Relaxed structures: Ga4NP2Sb

In Ga4NP2Sb, every Ga atom was replaced by B, Al or In. Each began in the structure of Ga4NP2Sb, and the atoms and the lattice relaxed within its symmetry.

Ga4NP2Sb (P3m1), relaxed in r2SCAN+SOC (our DFT code):
{"group": "P3m1", "cell": {"a": 3.805, "c": 12.669}, "sites": [["Ga", "1b", "1/3", "2/3", 0.0311], ["Ga", "1b", "1/3", "2/3", 0.4724], ["Ga", "1c", "2/3", "1/3", 0.2221], ["Ga", "1c", "2/3", "1/3", 0.7805], ["N", "1b", "1/3", "2/3", 0.1848], ["P", "1c", "2/3", "1/3", 0.4112], ["P", "1c", "2/3", "1/3", 0.9635], ["Sb", "1b", "1/3", "2/3", 0.6823]]}

Ga4NP2Sb (P3m1), relaxed in MS-PBEl (VASP):
{"group": "P3m1", "cell": {"a": 3.825, "c": 12.752}, "sites": [["Ga", "1b", "1/3", "2/3", 0.0309], ["Ga", "1b", "1/3", "2/3", 0.4729], ["Ga", "1c", "2/3", "1/3", 0.2228], ["Ga", "1c", "2/3", "1/3", 0.7801], ["N", "1b", "1/3", "2/3", 0.1844], ["P", "1c", "2/3", "1/3", 0.4121], ["P", "1c", "2/3", "1/3", 0.963], ["Sb", "1b", "1/3", "2/3", 0.6819]]}

B4NP2Sb (P3m1), unstable to distortion according to a learned potential, relaxed in r2SCAN+SOC (our DFT code):
{"group": "P3m1", "cell": {"a": 3.213, "c": 10.614}, "sites": [["B", "1b", "1/3", "2/3", 0.0288], ["B", "1b", "1/3", "2/3", 0.4717], ["B", "1c", "2/3", "1/3", 0.2269], ["B", "1c", "2/3", "1/3", 0.7808], ["N", "1b", "1/3", "2/3", 0.179], ["P", "1c", "2/3", "1/3", 0.4124], ["P", "1c", "2/3", "1/3", 0.9612], ["Sb", "1b", "1/3", "2/3", 0.6872]]}

B4NP2Sb (P3m1), unstable to distortion according to a learned potential, relaxed in MS-PBEl (VASP):
{"group": "P3m1", "cell": {"a": 3.219, "c": 10.647}, "sites": [["B", "1b", "1/3", "2/3", 0.0287], ["B", "1b", "1/3", "2/3", 0.4703], ["B", "1c", "2/3", "1/3", 0.2266], ["B", "1c", "2/3", "1/3", 0.7825], ["N", "1b", "1/3", "2/3", 0.1793], ["P", "1c", "2/3", "1/3", 0.4118], ["P", "1c", "2/3", "1/3", 0.9623], ["Sb", "1b", "1/3", "2/3", 0.6866]]}

B4NP2Sb (P3m1), unstable to distortion according to a learned potential, relaxed in HSE06 (our DFT code):
{"group": "P3m1", "cell": {"a": 3.199, "c": 10.573}, "sites": [["B", "1b", "1/3", "2/3", 0.0287], ["B", "1b", "1/3", "2/3", 0.4723], ["B", "1c", "2/3", "1/3", 0.2267], ["B", "1c", "2/3", "1/3", 0.78], ["N", "1b", "1/3", "2/3", 0.1794], ["P", "1c", "2/3", "1/3", 0.4128], ["P", "1c", "2/3", "1/3", 0.9608], ["Sb", "1b", "1/3", "2/3", 0.6872]]}

Al4NP2Sb (P3m1), unstable to distortion according to a learned potential, relaxed in r2SCAN+SOC (our DFT code):
{"group": "P3m1", "cell": {"a": 3.797, "c": 12.62}, "sites": [["Al", "1b", "1/3", "2/3", 0.0374], ["Al", "1b", "1/3", "2/3", 0.4694], ["Al", "1c", "2/3", "1/3", 0.218], ["Al", "1c", "2/3", "1/3", 0.7819], ["N", "1b", "1/3", "2/3", 0.1853], ["P", "1c", "2/3", "1/3", 0.4071], ["P", "1c", "2/3", "1/3", 0.9682], ["Sb", "1b", "1/3", "2/3", 0.6807]]}

Al4NP2Sb (P3m1), unstable to distortion according to a learned potential, relaxed in MS-PBEl (VASP):
{"group": "P3m1", "cell": {"a": 3.815, "c": 12.689}, "sites": [["Al", "1b", "1/3", "2/3", 0.0377], ["Al", "1b", "1/3", "2/3", 0.4687], ["Al", "1c", "2/3", "1/3", 0.2177], ["Al", "1c", "2/3", "1/3", 0.7826], ["N", "1b", "1/3", "2/3", 0.1855], ["P", "1c", "2/3", "1/3", 0.4067], ["P", "1c", "2/3", "1/3", 0.9686], ["Sb", "1b", "1/3", "2/3", 0.6805]]}

Al4NP2Sb (P3m1), unstable to distortion according to a learned potential, relaxed in HSE06 (our DFT code):
{"group": "P3m1", "cell": {"a": 3.797, "c": 12.58}, "sites": [["Al", "1b", "1/3", "2/3", 0.0371], ["Al", "1b", "1/3", "2/3", 0.4699], ["Al", "1c", "2/3", "1/3", 0.2181], ["Al", "1c", "2/3", "1/3", 0.7811], ["N", "1b", "1/3", "2/3", 0.1853], ["P", "1c", "2/3", "1/3", 0.4071], ["P", "1c", "2/3", "1/3", 0.9682], ["Sb", "1b", "1/3", "2/3", 0.6811]]}

In4NP2Sb (P3m1), relaxed in r2SCAN+SOC (our DFT code):
{"group": "P3m1", "cell": {"a": 4.108, "c": 13.73}, "sites": [["In", "1b", "1/3", "2/3", 0.0302], ["In", "1b", "1/3", "2/3", 0.4736], ["In", "1c", "2/3", "1/3", 0.2226], ["In", "1c", "2/3", "1/3", 0.7792], ["N", "1b", "1/3", "2/3", 0.1875], ["P", "1c", "2/3", "1/3", 0.4114], ["P", "1c", "2/3", "1/3", 0.9626], ["Sb", "1b", "1/3", "2/3", 0.6809]]}

In4NP2Sb (P3m1), relaxed in MS-PBEl (VASP):
{"group": "P3m1", "cell": {"a": 4.131, "c": 13.791}, "sites": [["In", "1b", "1/3", "2/3", 0.0299], ["In", "1b", "1/3", "2/3", 0.4743], ["In", "1c", "2/3", "1/3", 0.2223], ["In", "1c", "2/3", "1/3", 0.7785], ["N", "1b", "1/3", "2/3", 0.1878], ["P", "1c", "2/3", "1/3", 0.4118], ["P", "1c", "2/3", "1/3", 0.9623], ["Sb", "1b", "1/3", "2/3", 0.6812]]}

Al4NP2Sb (P3m1), held on the lattice of Ga4NP2Sb, relaxed in r2SCAN+SOC (our DFT code):
{"group": "P3m1", "cell": {"a": 3.805, "c": 12.669}, "sites": [["Al", "1b", "1/3", "2/3", 0.0374], ["Al", "1b", "1/3", "2/3", 0.4695], ["Al", "1c", "2/3", "1/3", 0.2181], ["Al", "1c", "2/3", "1/3", 0.782], ["N", "1b", "1/3", "2/3", 0.1849], ["P", "1c", "2/3", "1/3", 0.4071], ["P", "1c", "2/3", "1/3", 0.9681], ["Sb", "1b", "1/3", "2/3", 0.681]]}

Al4NP2Sb (P3m1), held on the lattice of Ga4NP2Sb, relaxed in MS-PBEl (VASP):
{"group": "P3m1", "cell": {"a": 3.825, "c": 12.748}, "sites": [["Al", "1b", "1/3", "2/3", 0.0376], ["Al", "1b", "1/3", "2/3", 0.4688], ["Al", "1c", "2/3", "1/3", 0.2178], ["Al", "1c", "2/3", "1/3", 0.7827], ["N", "1b", "1/3", "2/3", 0.1851], ["P", "1c", "2/3", "1/3", 0.4067], ["P", "1c", "2/3", "1/3", 0.9685], ["Sb", "1b", "1/3", "2/3", 0.6808]]}

Al4NP2Sb (P3m1), held on the lattice of Ga4NP2Sb, relaxed in HSE06 (our DFT code):
{"group": "P3m1", "cell": {"a": 3.806, "c": 12.704}, "sites": [["Al", "1b", "1/3", "2/3", 0.0372], ["Al", "1b", "1/3", "2/3", 0.4702], ["Al", "1c", "2/3", "1/3", 0.2183], ["Al", "1c", "2/3", "1/3", 0.7815], ["N", "1b", "1/3", "2/3", 0.1845], ["P", "1c", "2/3", "1/3", 0.4069], ["P", "1c", "2/3", "1/3", 0.968], ["Sb", "1b", "1/3", "2/3", 0.6813]]}
